Orthorhombic Al2NbWCo2 from first principles

This crystal was modelled from Ta2NbMoCo2 (Fmm2; itself made from Ta3MoCo2 by substitution) by replacing Mo by W, then replacing Ta by Al.

Our DFT code relaxed the cell in PBEsol, with our DFT code's soft PAW datasets, plane waves to 420 eV, Gaussian smearing of 0.1 eV. A copy was also relaxed with the hybrid HSE12s+SOC (our DFT code), the machine-learned potential PET-OMat-S and r2SCAN (our DFT code).

Computing times, on virtual CPUs of a shared AMD EPYC server
Method | k-points | One run
PBEsol (our DFT code) | 10×10×10 | 62 s on 1 CPU
r2SCAN (our DFT code) | 10×10×10 | 60 s on 1 CPU
HSE12s+SOC (our DFT code) | 8×8×8 | 5 min on 16 CPUs
RPA@r2SCAN (VASP) | n/a | not given
PET-OMat-S | n/a | under 1 s on 1 CPU
PBEsol+DMFT (w2dynamics) | 10×10×10 | not given
One run is the wall time to compute the 6-atom cell from scratch, at fixed geometry with those k-points, plus any analysis of its bands, orbitals and charges, which differs between methods. The RPA's time for a cell covers about twenty starts of its program, on the primitive cell and several k-meshes, which count as one run. DMFT's k-points and times are for primitive cells, which can have fewer atoms, and one run covers its bands and all the iterations of its loop.

The properties listed below are for a state with no moment on Co. HSE12s+SOC tends to make a metal's bands too wide and its moments too large, so a GGA is often nearer to measurement. HSE12s is a refit of the screened hybrid HSE06, with more exact exchange of half the range. The density of states is a broadened average over interpolated bands, and can be 20% or more from the value at the Fermi level itself.

The crystal is orthorhombic (Fmm2). Its primitive cell in POSCAR format:
Al2NbWCo2
1.0
0 -4.1126 -4.1498
2.4472 0 -4.1498
2.4472 -4.1126 0
Co Nb W Al
2 1 1 2
Direct
0.2515 0.2515 0.2485
0.7515 0.7515 0.7485
0.1582 0.1582 0.8418
0.8382 0.8382 0.1618
0.3329 0.6678 0.3322
0.6678 0.3329 0.6671

Property | PBEsol | HSE12s+SOC | PET-OMat-S | r2SCAN
Formation energy (eV/atom) | −0.218 | n/a | −0.193 | −0.142
Volume per atom (Å³) | 13.92 | 13.90 | 14.36 | 14.08
Bulk modulus (GPa) | 203 | n/a | 179 | 203
Density of states at E_F (states/eV per atom) | 0.81 | 0.51 | n/a | 0.71
Shear modulus (GPa) | 68 | n/a | 57 | 72
Debye temperature from elasticity (K) | 383 | n/a | 354 | 396
Highest phonon at Γ (cm⁻¹) | 357 | n/a | 354 | 354

It has no band gap in PBEsol. It has none in HSE12s+SOC either. Dynamical mean-field theory (PBEsol+DMFT in w2dynamics; U = 7.3 eV and J = 0.88 eV on Co d; U = 3 eV and J = 0.48 eV on Nb d) describes the paramagnet at 600 K. Such results depend on U and J. The paramagnet is a Fermi liquid. It has a mass enhancement of 1.2 and no large unscreened d moment.

At 0 K, PBEsol finds no imaginary vibration at the zone centre. The RPA's numerical error is about 5 meV per atom in a crystal with a clear gap and 15 in one without, or at times three times that, so it doesn't resolve smaller differences. Its formation energies count from magnetic elements whose own energies can be 0.1 to 0.2 eV per atom off. In RPA@r2SCAN (VASP), at the PBEsol geometry and so with some strain energy, this crystal's formation energy from the elements is −0.129 eV/atom.